Relaxed structures: Pt

In pure Pt, one Pt atom in 27 was replaced by Mn, Co or Au. All runs used one cell of 27 atoms, in which the atoms and the lattice relaxed.

Co substituting for Pt in Pt (Fm-3m), 1 in 27, spin-polarized, relaxed in PBEsol (VASP):
{"group": "Fm-3m", "cell": {"a": 11.716}, "sites": [["Co", "4a", 0, 0, 0], ["Pt", "24e", 0, 0, 0.3331], ["Pt", "32f", 0.1667, 0.1667, 0.3333], ["Pt", "48h", 0, 0.1644, 0.1644]]}

Au substituting for Pt in Pt (Fm-3m), 1 in 27, relaxed in PBEsol (VASP):
{"group": "Fm-3m", "cell": {"a": 11.766}, "sites": [["Au", "4a", 0, 0, 0], ["Pt", "24e", 0, 0, 0.3331], ["Pt", "32f", 0.1667, 0.1667, 0.3333], ["Pt", "48h", 0, 0.1672, 0.1672]]}
